Trigonal RbNa2Ag3P2 from first principles

This crystal was built from RbNa2Cu3P2 (R-3m) by replacing Cu by Ag.

PBEsol: plane-wave DFT (GPAW), gave the structure
HSE06: hybrid DFT (VASP), relaxed for itself
PET-OMAD-S: machine-learned potential, relaxed for itself
r2SCAN: meta-GGA DFT (GPAW), relaxed for itself

Computing times, on virtual CPUs of a shared Intel Xeon server
Method | k-points | One run
PBEsol (GPAW) | 6×6×6 | 3.1 min on 2 CPUs
r2SCAN (GPAW) | 6×6×6 | 2.4 min on 8 CPUs
TASK (VASP) | 6×6×6 | not given
DD-r2SCANH (VASP) | 3×3×3 | not given
HSE06 (VASP) | 3×3×3 | not given
PET-OMAD-S | n/a | under 1 s on 1 CPU
One run is the wall time to compute the 8-atom cell from scratch, at fixed geometry with those k-points, plus any analysis of its bands, orbitals and charges, which differs between methods. One run of DD-r2SCANH (VASP) leaves out the run for its permittivity. Semilocal runs correct the energies, forces and stresses of HSE06 (VASP) for a coarse k-mesh, and a single run's time leaves them out.

The formation energy's elemental references include orthorhombic P. The HSE06 k-mesh is coarse, which can put its gap about 0.05 eV off.

Band gap (eV): PBEsol gives 0.51, HSE06 gives 1.25, r2SCAN gives 0.89
Formation energy (eV/atom): PBEsol gives −0.291, HSE06 gives −0.326, PET-OMAD-S gives −0.283
Volume per atom (Å³): PBEsol gives 23.12, HSE06 gives 24.24, PET-OMAD-S gives 23.06, r2SCAN gives 23.81
Bulk modulus (GPa): PBEsol gives 35, PET-OMAD-S gives 33, r2SCAN gives 34
Harmonic-mean electron mass (m_e): HSE06 gives 0.295
Harmonic-mean hole mass (m_e): PBEsol gives 0.22, HSE06 gives 0.36
Shear modulus (GPa): PBEsol gives 17, PET-OMAD-S gives 15, r2SCAN gives 16
Debye temperature from elasticity (K): PBEsol gives 223, PET-OMAD-S gives 213, r2SCAN gives 219
Highest TO phonon at Γ (cm⁻¹): PBEsol gives 330, PET-OMAD-S gives 326

In PBEsol the gap is nearly direct; the valence edge is mainly Ag d and P p.

At 0 K, PBEsol finds no imaginary vibration at the zone centre.

The crystal is trigonal, R-3m (No. 166, hexagonal axes), with a = 5.683 Å, c = 19.843 Å. Its sites are Na 6c (0, 0, 0.4081); P 6c (0, 0, 0.2576); Ag 9d (0, 1/2, 1/2); Rb 3a (0, 0, 0).